Relaxed structures from a DFT study of interstitial Si in AlF3 (R-3c)

They can include metastable forms and reference structures, such as a clean host or a free molecule. Learned potentials proposed many of the starting structures, and made any amorphous part.

A periodic cell (Al16F48Si), relaxed in r2SCAN:
65
Lattice="-4.884 -8.4593 0 -9.768 0 0 -4.884 -2.8198 -8.323" pbc="T T T"
Al -14.705 -11.245 -8.26
Al -7.387 -7.057 -8.313
Al -4.943 -2.835 -8.287
F -16.127 -8.201 -7.353
F -11.727 -5.619 -7.429
F -11.251 -8.134 -7.309
F -13.679 -7.447 -7.319
F -8.805 -7.439 -7.29
F -8.82 -3.904 -7.279
F -6.386 -3.186 -7.284
F -14.194 -9.906 -7.243
F -9.41 -9.903 -7.247
F -6.942 -5.709 -7.206
F -13.684 -3.88 -7.213
F -11.26 -3.124 -7.136
Al -14.714 -8.525 -6.287
Al -9.834 -8.475 -6.258
Al -12.245 -4.365 -6.294
Al -7.387 -4.262 -6.242
F -13.214 -5.676 -5.544
F -15.784 -9.624 -5.271
F -8.375 -8.836 -5.251
F -15.264 -7.186 -5.266
F -10.206 -7.061 -5.252
F -5.957 -4.658 -5.269
F -10.852 -9.512 -5.196
F -13.317 -8.818 -5.172
F -8.425 -5.277 -5.193
F -10.885 -4.649 -5.187
F -7.782 -2.836 -5.203
F -12.881 -2.994 -4.91
Al -14.677 -5.858 -4.305
Al -7.375 -9.716 -4.089
Al -9.816 -5.688 -4.149
Al -7.392 -1.432 -4.148
Si -3.885 -4.038 -3.389
F -6.808 -8.313 -3.178
F -13.674 -6.95 -3.176
F -8.71 -6.703 -3.163
F -11.112 -6.315 -3.115
F -6.289 -5.958 -3.106
F -9.5 -4.251 -3.105
F -6.369 -2.46 -3.105
F -8.815 -1.797 -3.12
F -11.833 -8.585 -3.017
F -12.135 -4.321 -2.986
F -11.219 -2.233 -3.049
F -3.915 -1.275 -2.982
Al -7.329 -7.015 -2.073
Al -9.834 -2.818 -2.059
Al -12.269 -7.133 -2.048
Al -4.928 -2.589 -1.977
F -12.734 -5.66 -1.059
F -7.794 -5.624 -1.074
F -5.913 -3.872 -1.073
F -8.384 -3.173 -1.053
F -13.264 -8.157 -0.971
F -8.398 -8.077 -1.032
F -5.935 -7.387 -0.999
F -10.822 -3.853 -0.975
F -10.205 -1.423 -0.978
F -10.872 -7.361 -0.911
F -5.496 -1.313 -0.939
F -3.51 -2.984 -0.814
Al -7.351 -4.24 -0.045

A periodic cell (Al38F114Si, charge +2), relaxed in r2SCAN:
153
Lattice="0 0 -12.4844 7.326 9.8692 4.1615 12.21 -1.4099 -4.1615" pbc="T T T"
F 12.619 -0.037 -15.618
Al 12.207 1.269 -14.522
F 11.84 2.846 -13.604
F 6.307 0.323 -13.502
F 11.17 0.312 -13.508
F 8.755 1.071 -13.52
F 13.64 1.058 -13.512
F 16.117 5.287 -13.512
Al 4.87 0.003 -12.467
Al 9.731 -0.018 -12.461
Al 12.214 4.232 -12.402
F 13.24 3.154 -11.462
F 10.767 3.869 -11.464
F 12.62 5.661 -11.458
F 18.084 8.129 -11.468
F 10.767 -1.078 -11.442
F 3.425 -0.325 -11.446
F 8.308 -0.321 -11.437
F 5.308 1.405 -11.424
F 10.187 1.407 -11.45
F 3.477 3.153 -11.43
F 8.334 3.159 -11.439
F 5.883 3.893 -11.431
F 15.663 3.888 -11.45
F 15.655 7.383 -11.448
Al 4.911 2.805 -10.37
Al 9.751 2.799 -10.388
Al 14.677 2.814 -10.388
Al 12.2 7.076 -10.386
Al 17.089 7.055 -10.417
F 2.004 0.006 -9.37
F 11.78 -0.011 -9.371
F 3.873 1.746 -9.35
F 8.758 1.731 -9.352
F 13.638 1.761 -9.362
F 11.202 2.478 -9.365
F 4.46 4.226 -9.358
F 9.36 4.226 -9.363
F 14.227 4.233 -9.366
F 6.324 5.963 -9.365
F 11.198 5.977 -9.363
F 16.096 5.978 -9.372
F 8.751 6.718 -9.37
F 13.633 6.703 -9.363
F 11.769 8.469 -9.351
F 16.655 8.458 -9.364
F 6.89 -0.012 -9.347
F 6.332 2.481 -9.342
Al 2.456 1.394 -8.302
Al 7.328 1.396 -8.308
Al 12.206 1.385 -8.338
Al 4.913 5.618 -8.302
Al 14.673 5.649 -8.34
Al 9.75 5.652 -8.337
F 3.452 0.329 -7.267
F 8.336 0.305 -7.29
F 13.229 0.343 -7.285
F 1.006 1.077 -7.288
F 5.896 1.077 -7.262
F 10.777 1.063 -7.283
F 2.865 2.816 -7.275
F 7.765 2.801 -7.263
F 12.619 2.8 -7.263
F 5.89 4.537 -7.277
F 10.766 4.585 -7.26
F 15.666 4.572 -7.284
F 8.335 5.287 -7.285
F 13.239 5.304 -7.266
F 5.314 7.042 -7.281
F 10.185 7.05 -7.282
F 15.066 7.056 -7.287
F 8.304 8.781 -7.308
F 13.196 8.792 -7.264
Al 9.772 -0.051 -6.279
Al 0.006 -0.002 -6.254
Al 7.314 4.223 -6.251
Al 12.214 4.231 -6.32
Al 9.727 8.475 -6.274
Al 4.881 0.033 -6.208
Al 14.651 8.469 -6.249
F 6.318 -0.337 -5.19
F 11.194 -0.339 -5.214
F 4.451 1.424 -5.178
F 9.332 1.361 -5.226
F 14.236 1.414 -5.206
F 6.331 3.154 -5.184
F 3.889 3.9 -5.19
F 8.757 3.88 -5.206
F 6.914 5.643 -5.212
F 16.671 5.633 -5.215
F 8.761 7.39 -5.213
F 13.634 7.392 -5.21
F 18.549 7.364 -5.23
F 11.166 8.144 -5.218
F 16.083 8.107 -5.212
F 6.323 8.151 -5.23
F 11.196 3.213 -5.122
F 13.599 3.856 -5.139
F 11.834 5.613 -5.128
Al 9.651 2.729 -4.209
Al 14.773 2.768 -4.203
Al 17.128 7.042 -4.2
Al 7.31 7.081 -4.2
Al 12.2 7.181 -4.199
Al 4.891 2.829 -4.145
F 2.895 0.017 -3.112
F 7.757 0.007 -3.109
F 5.888 1.748 -3.1
F 10.819 1.819 -3.121
F 13.267 2.384 -3.123
F 3.457 2.505 -3.101
F 8.314 2.461 -3.107
F 5.333 4.245 -3.126
F 10.095 4.223 -3.116
Si 12.171 4.212 -3.115
F 14.986 4.23 -3.121
F 8.316 6.001 -3.135
F 13.272 6.082 -3.116
F 10.815 6.633 -3.117
F 5.897 6.743 -3.146
F 15.697 6.713 -3.133
F 17.547 8.436 -3.148
F 7.767 8.469 -3.143
F 12.622 8.491 -3.109
Al 2.451 1.407 -2.086
Al 4.919 5.665 -2.114
Al 7.297 1.39 -2.046
Al 9.65 5.72 -2.031
Al 14.763 5.701 -2.041
F 1.421 0.345 -1.05
F 3.916 4.581 -1.059
F 13.595 4.606 -1.103
F 11.188 5.242 -1.11
F 3.869 1.087 -1.021
F 6.901 2.82 -1.029
F 8.748 4.576 -1.032
F 6.33 5.309 -1.048
F 9.331 7.093 -1.02
F 14.24 7.055 -1.028
F 11.201 8.8 -1.033
F 16.084 8.779 -1.049
F 8.765 9.547 -1.039
Al 7.305 4.224 0.02
Al 9.771 8.503 0.026
Al 14.656 8.477 0.019
F 7.758 5.637 1.034
F 5.897 7.365 1.015
F 10.777 7.393 1.036
F 8.337 8.135 1.047
F 13.22 8.124 1.048
Al 7.322 7.042 2.068
F 6.87 8.448 3.094
Al 7.304 9.837 4.122

A periodic cell (Al38F114Si, charge +4), relaxed in r2SCAN:
153
Lattice="0 0 -12.4844 7.326 9.8692 4.1615 12.21 -1.4099 -4.1615" pbc="T T T"
F 12.692 0.059 -15.677
Al 12.254 1.427 -14.594
F 11.266 0.344 -13.585
F 8.796 1.144 -13.551
F 13.715 1.113 -13.602
F 6.333 0.351 -13.501
F 11.813 2.818 -13.541
F 16.193 5.379 -13.443
Al 9.845 0.067 -12.564
Al 4.875 0.01 -12.507
Al 12.125 4.181 -12.408
F 10.798 -1.04 -11.484
F 3.431 -0.324 -11.492
F 8.397 -0.227 -11.516
F 10.236 1.447 -11.474
F 15.661 3.889 -11.468
F 12.627 5.639 -11.467
F 15.66 7.388 -11.468
F 18.107 8.143 -11.461
F 5.325 1.381 -11.424
F 3.49 3.092 -11.39
F 8.278 3.133 -11.429
F 13.187 3.144 -11.403
F 5.852 3.88 -11.426
F 10.703 3.908 -11.421
Al 9.725 2.802 -10.392
Al 14.66 2.789 -10.412
Al 12.174 7.055 -10.411
Al 17.113 7.074 -10.41
Al 4.958 2.776 -10.337
F 2.014 0.017 -9.421
F 11.769 -0.036 -9.377
F 8.765 1.671 -9.374
F 13.634 1.749 -9.358
F 4.484 4.244 -9.364
F 9.257 4.23 -9.392
F 14.255 4.21 -9.356
F 6.304 6.002 -9.377
F 11.152 5.975 -9.387
F 16.085 6.01 -9.357
F 13.608 6.695 -9.357
F 8.717 6.77 -9.425
F 11.784 8.463 -9.357
F 16.687 8.499 -9.387
F 6.942 -0.136 -9.333
F 3.929 1.727 -9.342
F 6.373 2.437 -9.34
F 11.175 2.493 -9.339
Al 2.469 1.408 -8.363
Al 14.649 5.639 -8.383
Al 9.665 5.676 -8.403
Al 7.361 1.377 -8.293
Al 12.2 1.399 -8.347
Al 4.968 5.593 -8.243
F 3.467 0.256 -7.354
F 10.643 4.567 -7.357
F 8.36 0.309 -7.264
F 13.21 0.312 -7.334
F 5.909 0.966 -7.321
F 1.029 1.113 -7.343
F 10.787 1.106 -7.263
F 2.877 2.803 -7.301
F 7.794 2.785 -7.267
F 5.91 4.494 -7.258
F 15.662 4.559 -7.261
F 8.274 5.324 -7.313
F 13.207 5.301 -7.264
F 10.147 7.052 -7.321
F 15.082 7.058 -7.268
F 8.285 8.798 -7.342
F 12.659 2.848 -7.236
F 5.338 7.028 -7.235
F 13.227 8.758 -7.236
Al 12.028 4.272 -6.414
Al 14.774 8.59 -6.411
Al 4.871 -0.052 -6.272
Al 0.057 0.037 -6.334
Al 9.702 8.491 -6.332
Al 9.764 0.089 -6.177
Al 7.358 4.204 -6.23
F 4.427 1.346 -5.263
F 14.149 1.406 -5.331
F 18.563 7.322 -5.326
F 11.232 8.182 -5.323
F 6.296 -0.364 -5.217
F 11.188 -0.276 -5.18
F 9.349 1.484 -5.179
F 6.356 3.086 -5.227
F 11.294 3.262 -5.172
F 3.896 3.852 -5.225
F 8.818 3.939 -5.213
F 6.899 5.615 -5.178
F 11.771 5.683 -5.221
F 8.792 7.393 -5.214
F 6.316 8.119 -5.193
F 16.128 8.112 -5.218
F 13.943 4.363 -5.072
F 16.113 5.669 -5.068
F 13.899 6.901 -5.087
Si 14.644 5.649 -4.275
Al 12.192 -1.383 -4.2
Al 14.748 2.51 -4.192
Al 4.899 2.714 -4.242
Al 7.335 7.048 -4.184
Al 11.893 7.109 -4.184
Al 17.304 7.289 -4.19
Al 9.774 2.869 -4.132
F 2.887 -0.044 -3.182
F 5.898 1.685 -3.152
F 10.855 1.817 -3.16
F 3.464 2.442 -3.162
F 13.322 2.599 -3.199
F 5.366 4.115 -3.191
F 13.315 5.785 -3.161
F 12.676 8.311 -3.197
F 7.77 8.466 -3.169
F 7.798 0.051 -3.097
F 8.337 2.538 -3.107
F 10.197 4.266 -3.102
F 15.185 4.45 -3.132
F 8.293 5.97 -3.1
F 5.85 6.721 -3.074
F 10.687 6.708 -3.068
F 15.412 6.728 -3.144
F 17.554 8.531 -3.069
Al 2.441 1.335 -2.175
Al 4.933 5.464 -2.25
Al 7.327 1.452 -2.069
Al 9.685 5.592 -2.014
Al 14.658 5.639 -1.587
F 1.415 0.328 -1.1
F 3.846 1.1 -1.053
F 6.827 2.849 -1.052
F 11.193 8.709 -1.118
F 8.77 9.523 -1.099
F 13.648 4.448 -0.969
F 3.84 4.539 -1.049
F 8.687 4.535 -1.016
F 6.175 5.332 -1.01
F 11.193 5.273 -1.04
F 9.289 7.008 -1.019
F 14.111 7.1 -0.964
F 16.057 8.813 -1.041
Al 7.275 4.212 0.031
Al 9.747 8.431 -0.04
Al 14.647 8.553 0.078
F 7.645 5.675 1.002
F 5.734 7.421 0.967
F 10.752 7.381 1.022
F 8.249 8.146 0.969
F 13.219 8.155 1.084
Al 7.283 7.083 2.052
F 6.825 8.504 3.045

A periodic cell (Al38F114Si), relaxed in r2SCAN:
153
Lattice="0 0 -12.4844 7.326 9.8692 4.1615 12.21 -1.4099 -4.1615" pbc="T T T"
F 12.711 -0.044 -15.515
Al 12.215 1.512 -14.562
F 11.742 2.97 -13.612
F 6.283 0.338 -13.529
F 11.106 0.621 -13.503
F 8.694 1.044 -13.49
F 13.623 1.402 -13.425
Al 4.868 -0.023 -12.486
Al 9.769 0.014 -12.48
Al 12.217 4.262 -12.48
F 8.336 3.127 -11.462
F 18.126 8.067 -11.475
F 10.802 -1.021 -11.414
F 8.344 -0.364 -11.446
F 5.247 1.382 -11.415
F 10.175 1.391 -11.405
F 13.232 3.19 -11.432
F 5.896 3.87 -11.439
F 10.789 3.875 -11.438
F 15.66 3.974 -11.401
F 12.672 5.653 -11.446
F 15.668 7.414 -11.438
Al 12.21 -1.361 -10.362
Al 4.877 2.824 -10.395
Al 9.764 2.791 -10.414
Al 12.208 7.042 -10.409
Al 17.097 7.024 -10.416
Al 14.647 2.926 -10.33
F 6.894 -0.005 -9.362
F 8.751 1.725 -9.365
F 6.316 2.474 -9.365
F 4.454 4.248 -9.364
F 9.286 4.173 -9.397
F 11.186 5.897 -9.447
F 6.308 5.979 -9.379
F 16.022 6.006 -9.387
F 8.75 6.657 -9.386
F 11.774 8.438 -9.379
F 16.775 8.455 -9.365
F 19.459 8.465 -9.367
Si 1.512 -0.016 -9.344
F 3.856 1.845 -9.303
F 13.635 1.799 -9.339
F 11.187 2.474 -9.347
F 14.17 4.285 -9.32
F 13.612 6.736 -9.327
F 11.723 -0.029 -9.243
Al 9.761 5.535 -8.394
Al 7.324 1.396 -8.323
Al 12.205 1.419 -8.299
Al 4.875 5.645 -8.332
Al 14.639 5.675 -8.293
Al 2.439 1.686 -8.151
F 8.32 8.545 -7.561
F 10.319 6.882 -7.389
F 8.345 0.327 -7.287
F 13.233 0.351 -7.281
F 5.902 1.068 -7.274
F 7.754 2.803 -7.292
F 12.657 2.82 -7.268
F 10.784 4.484 -7.336
F 5.89 4.573 -7.29
F 15.685 4.592 -7.294
F 8.344 5.257 -7.295
F 13.211 5.324 -7.256
F 5.292 7.061 -7.337
F 15.086 7.057 -7.261
F 13.228 8.792 -7.287
F 10.762 9.415 -7.347
F 3.44 0.455 -7.202
F 10.785 1.098 -7.231
F 2.995 2.985 -7.172
F 0.989 1.332 -6.996
Al 9.763 8.178 -6.406
Al 4.874 0.02 -6.229
Al 9.772 0 -6.232
Al 7.316 4.191 -6.249
Al 12.206 4.223 -6.244
Al 14.65 8.462 -6.23
F 8.743 7.035 -5.304
F 11.187 8.019 -5.262
F 6.308 -0.341 -5.205
F 11.201 -0.32 -5.163
F 4.454 1.427 -5.173
F 9.325 1.403 -5.195
F 14.244 1.418 -5.206
F 6.3 3.1 -5.232
F 11.191 3.164 -5.21
F 8.751 3.867 -5.203
F 13.651 3.901 -5.214
F 11.779 5.613 -5.196
F 16.657 5.646 -5.204
F 13.645 7.387 -5.19
F 18.53 7.37 -5.241
F 6.231 7.839 -5.231
F 16.09 8.132 -5.194
F 3.868 3.974 -5.122
F 6.848 5.489 -5.118
Al 4.887 2.839 -4.151
Al 9.767 2.815 -4.164
Al 14.663 2.834 -4.179
Al 7.333 6.939 -4.169
Al 12.2 7.039 -4.165
Al 17.102 7.054 -4.168
F 10.82 1.741 -3.185
F 13.217 2.497 -3.171
F 7.838 8.509 -3.225
F 2.853 -0.001 -3.119
F 7.734 0.004 -3.121
F 5.893 1.759 -3.118
F 3.464 2.489 -3.106
F 8.355 2.466 -3.098
F 5.336 4.237 -3.105
F 10.19 4.222 -3.109
F 15.068 4.245 -3.136
F 8.329 5.958 -3.068
F 13.217 5.994 -3.118
F 5.941 6.726 -3.054
F 10.768 6.694 -3.126
F 15.67 6.721 -3.123
F 12.569 8.482 -3.143
F 17.535 8.459 -3.117
Al 2.449 1.418 -2.082
Al 7.308 1.407 -2.077
Al 4.895 5.648 -2.071
Al 9.78 5.63 -2.058
Al 14.655 5.652 -2.088
F 16.083 5.299 -1.062
F 1.419 0.366 -1.045
F 3.863 1.058 -1.036
F 6.887 2.82 -1.045
F 3.881 4.576 -1.049
F 8.772 4.554 -1.023
F 13.65 4.59 -1.041
F 6.313 5.295 -1.017
F 11.205 5.367 -1.003
F 9.341 7.052 -1.042
F 14.236 7.06 -1.045
F 11.197 8.808 -1.033
F 16.085 8.799 -1.038
F 8.746 9.509 -1.033
Al 7.327 4.213 0.001
Al 9.772 8.452 0.003
Al 14.649 8.464 -0.001
F 3.451 3.18 1.041
F 7.749 5.614 1.041
F 5.9 7.362 0.992
F 10.787 7.384 1.03
F 8.347 8.097 1.037
F 13.223 8.119 1.041
Al 7.318 7.034 2.06
F 6.845 8.486 3.004
Al 7.325 9.823 4.122

A periodic cell (Al38F114Si, charge -2), relaxed in r2SCAN:
153
Lattice="0 0 -12.4844 7.326 9.8692 4.1615 12.21 -1.4099 -4.1615" pbc="T T T"
F 12.645 0.09 -15.737
Al 12.219 1.45 -14.606
F 12.105 -1.24 -13.886
F 11.821 2.949 -13.638
F 6.245 0.344 -13.514
F 11.042 0.707 -13.498
F 8.652 1.055 -13.462
F 13.623 1.234 -13.534
Al 4.817 -0.028 -12.453
Al 9.771 0.008 -12.485
Al 12.23 4.244 -12.505
F 18.032 8.07 -11.589
F 10.812 -1.036 -11.48
F 8.329 -0.389 -11.462
F 13.235 3.18 -11.456
F 10.79 3.857 -11.479
F 12.644 5.646 -11.454
F 5.251 1.387 -11.417
F 10.118 1.385 -11.38
F 8.319 3.155 -11.449
F 5.882 3.861 -11.441
F 15.657 3.96 -11.439
F 15.637 7.386 -11.437
F 13.207 0.238 -11.094
Al 4.837 2.807 -10.388
Al 9.762 2.812 -10.414
Al 14.665 2.862 -10.39
Al 12.195 7.046 -10.412
Al 17.116 7.04 -10.424
F 6.888 0.016 -9.378
F 6.284 2.479 -9.354
F 11.19 2.498 -9.369
F 9.333 4.223 -9.417
F 4.445 4.259 -9.388
F 14.213 4.281 -9.389
F 11.193 5.917 -9.434
F 6.31 5.989 -9.387
F 16.023 6.027 -9.387
F 8.753 6.691 -9.422
F 11.764 8.443 -9.373
F 16.737 8.488 -9.413
F 11.762 -0.004 -9.307
F 3.822 1.803 -9.336
F 8.735 1.776 -9.346
F 13.681 1.854 -9.284
F 13.607 6.732 -9.348
Al 12.203 1.387 -8.354
Al 9.755 5.61 -8.375
Al 7.312 1.416 -8.32
Al 4.879 5.646 -8.34
Al 14.64 5.653 -8.323
Al 2.349 1.524 -8.197
F 8.322 8.639 -7.482
F 8.309 5.248 -7.38
F 10.288 7.006 -7.431
F 8.327 0.346 -7.285
F 13.225 0.352 -7.284
F 5.911 1.063 -7.266
F 10.763 1.092 -7.274
F 7.727 2.817 -7.278
F 12.602 2.807 -7.281
F 2.999 2.954 -7.288
F 10.762 4.544 -7.314
F 5.875 4.56 -7.307
F 15.62 4.555 -7.29
F 13.189 5.298 -7.308
F 15.051 7.037 -7.264
F 5.281 7.053 -7.338
F 13.209 8.787 -7.281
F 10.74 9.459 -7.282
F 3.485 0.443 -7.185
Al 12.193 4.215 -6.265
Al 4.887 0.007 -6.228
Al 9.765 0.014 -6.239
Al 7.319 4.247 -6.243
Al 9.71 8.233 -6.244
Al 14.636 8.458 -6.237
F 8.95 6.725 -5.402
F 16.712 5.686 -5.265
F 11.255 8.035 -5.262
F 6.325 -0.334 -5.196
F 11.198 -0.326 -5.221
F 4.479 1.409 -5.162
F 9.316 1.413 -5.204
F 14.251 1.426 -5.231
F 6.309 3.133 -5.217
F 11.18 3.159 -5.224
F 3.891 3.94 -5.172
F 8.757 3.862 -5.217
F 13.652 3.894 -5.25
F 6.875 5.566 -5.191
F 11.809 5.597 -5.196
F 13.658 7.376 -5.183
F 6.229 7.894 -5.248
F 16.042 8.149 -5.184
F 18.486 7.599 -5.117
Si 8.517 9.474 -4.661
Al 4.887 2.827 -4.161
Al 9.754 2.821 -4.166
Al 14.655 2.837 -4.194
Al 12.204 7.032 -4.168
Al 7.491 7.083 -4.156
Al 17.114 7.091 -4.191
F 5.842 6.568 -3.264
F 10.788 1.751 -3.188
F 13.21 2.529 -3.187
F 15.662 6.701 -3.163
F 2.869 -0.011 -3.122
F 7.724 -0.011 -3.091
F 5.889 1.733 -3.123
F 3.453 2.462 -3.128
F 8.337 2.461 -3.096
F 5.292 4.17 -3.074
F 10.232 4.192 -3.105
F 15.067 4.243 -3.142
F 8.367 5.816 -3.141
F 13.218 5.982 -3.115
F 10.78 6.691 -3.125
F 12.609 8.462 -3.127
F 17.456 8.452 -3.06
F 7.531 7.948 -2.496
Al 7.471 9.83 -2.25
Al 2.433 1.404 -2.094
Al 7.289 1.401 -2.062
Al 9.772 5.611 -2.082
Al 4.902 5.658 -2.125
Al 14.668 5.655 -2.102
F 1.419 0.341 -1.078
F 16.098 5.316 -1.078
F 14.248 7.071 -1.065
F 8.834 9.567 -1.067
F 3.841 1.06 -1.027
F 6.872 2.826 -1.049
F 8.775 4.54 -1.013
F 3.88 4.614 -1.046
F 13.684 4.61 -1.029
F 6.313 5.297 -1.043
F 11.217 5.335 -1.033
F 9.401 7.013 -1.025
F 11.241 8.78 -1.02
F 16.072 8.832 -1.015
Al 7.308 4.225 -0.006
Al 9.77 8.459 -0.028
Al 14.652 8.46 0.009
F 3.44 3.179 1.018
F 7.727 5.629 1.028
F 5.884 7.376 0.995
F 10.772 7.391 1.04
F 8.336 8.105 0.993
F 13.209 8.113 1.03
Al 7.311 7.061 2.043
F 6.879 8.489 3.014
Al 7.328 9.855 4.151

A periodic cell (Al38F114Si, charge -1, atomic moments summing to 0.4 μB), relaxed in r2SCAN:
153
Lattice="0 0 -12.4844 7.326 9.8692 4.1615 12.21 -1.4099 -4.1615" pbc="T T T"
F 12.613 0.029 -15.611
Al 12.228 1.488 -14.564
F 12.154 -1.386 -13.571
F 11.74 2.974 -13.619
F 6.299 0.347 -13.518
F 11.098 0.635 -13.498
F 8.699 1.05 -13.486
F 13.619 1.434 -13.424
Al 4.876 -0.027 -12.488
Al 9.784 0.012 -12.482
Al 12.215 4.256 -12.491
F 8.338 3.137 -11.455
F 12.668 5.652 -11.455
F 18.097 8.067 -11.497
F 10.787 -1.012 -11.405
F 8.348 -0.362 -11.448
F 5.25 1.378 -11.408
F 10.169 1.399 -11.403
F 13.222 3.206 -11.42
F 5.901 3.864 -11.445
F 10.784 3.884 -11.444
F 15.658 3.976 -11.406
F 15.666 7.402 -11.426
F 13.158 -0.005 -11.116
Al 12.22 -1.36 -10.384
Al 4.881 2.822 -10.387
Al 9.771 2.796 -10.413
Al 12.21 7.036 -10.416
Al 17.114 7.029 -10.407
Al 14.648 2.919 -10.335
F 6.901 0 -9.361
F 8.764 1.729 -9.359
F 6.345 2.487 -9.371
F 9.298 4.179 -9.397
F 4.471 4.278 -9.387
F 11.19 5.902 -9.444
F 6.319 5.995 -9.364
F 16.03 6.007 -9.375
F 8.757 6.66 -9.399
F 11.806 8.448 -9.415
F 16.766 8.46 -9.366
F 13.641 1.815 -9.317
F 3.911 1.889 -9.252
F 11.195 2.481 -9.349
F 14.181 4.287 -9.324
F 13.617 6.729 -9.332
Si 1.575 -0.098 -9.228
F 11.712 -0.033 -9.224
Al 9.758 5.547 -8.387
Al 7.335 1.402 -8.321
Al 12.204 1.412 -8.3
Al 4.878 5.651 -8.326
Al 14.642 5.673 -8.292
Al 7.337 9.838 -8.328
Al 2.424 1.664 -8.171
F 8.298 8.531 -7.564
F 10.298 6.889 -7.39
F 10.788 9.363 -7.409
F 8.356 0.33 -7.285
F 13.234 0.353 -7.27
F 5.937 1.072 -7.255
F 7.763 2.804 -7.284
F 12.653 2.82 -7.269
F 10.781 4.49 -7.328
F 5.881 4.556 -7.294
F 15.658 4.575 -7.278
F 8.326 5.242 -7.32
F 13.206 5.326 -7.26
F 5.293 7.056 -7.325
F 15.093 7.051 -7.257
F 13.25 8.787 -7.294
F 10.781 1.112 -7.227
F 2.971 2.993 -7.185
F 3.496 0.532 -7.143
Al 9.753 8.204 -6.388
Al 4.892 0.024 -6.22
Al 9.779 0.003 -6.224
Al 7.311 4.197 -6.245
Al 12.207 4.219 -6.244
Al 14.659 8.462 -6.228
F 8.736 6.922 -5.338
F 11.262 7.982 -5.327
F 6.328 -0.349 -5.201
F 11.204 -0.331 -5.186
F 9.323 1.403 -5.184
F 14.251 1.415 -5.199
F 6.305 3.092 -5.223
F 11.194 3.151 -5.215
F 8.752 3.869 -5.207
F 13.663 3.891 -5.225
F 11.802 5.589 -5.176
F 16.669 5.654 -5.211
F 13.68 7.376 -5.176
F 18.528 7.409 -5.187
F 6.237 7.84 -5.238
F 16.094 8.139 -5.191
F 4.487 1.41 -5.126
F 3.876 3.967 -5.125
F 6.816 5.477 -5.122
Al 9.767 2.823 -4.162
Al 14.661 2.828 -4.168
Al 7.346 6.946 -4.178
Al 12.207 7.045 -4.172
Al 17.106 7.06 -4.163
Al 4.889 2.836 -4.14
F 10.799 1.773 -3.161
F 13.211 2.518 -3.172
F 2.859 -0.003 -3.118
F 7.74 0.003 -3.112
F 5.898 1.759 -3.098
F 3.457 2.489 -3.103
F 8.347 2.477 -3.101
F 5.324 4.213 -3.082
F 10.192 4.236 -3.119
F 15.071 4.248 -3.134
F 8.318 5.931 -3.067
F 13.219 6.001 -3.108
F 5.9 6.662 -3.105
F 10.771 6.701 -3.136
F 15.668 6.72 -3.129
F 7.645 8.401 -3.078
F 12.578 8.488 -3.147
F 17.518 8.459 -3.101
Al 2.45 1.411 -2.073
Al 7.318 1.412 -2.071
Al 4.889 5.642 -2.071
Al 9.779 5.642 -2.072
Al 14.66 5.653 -2.087
F 16.09 5.316 -1.057
F 9.344 7.057 -1.05
F 1.43 0.36 -1.041
F 3.882 1.066 -1.045
F 6.898 2.828 -1.042
F 3.886 4.578 -1.031
F 8.782 4.563 -1.016
F 13.658 4.595 -1.037
F 6.316 5.299 -1.017
F 11.208 5.373 -1.014
F 14.245 7.061 -1.045
F 11.216 8.799 -1.028
F 16.091 8.801 -1.028
F 8.761 9.522 -1.04
Al 7.332 4.223 0.002
Al 9.775 8.459 -0.01
Al 14.663 8.459 0.007
F 3.454 3.182 1.049
F 7.742 5.624 1.045
F 5.891 7.358 1.005
F 10.785 7.381 1.022
F 8.35 8.099 1.025
F 13.23 8.108 1.031
Al 7.32 7.053 2.066
F 6.852 8.502 3
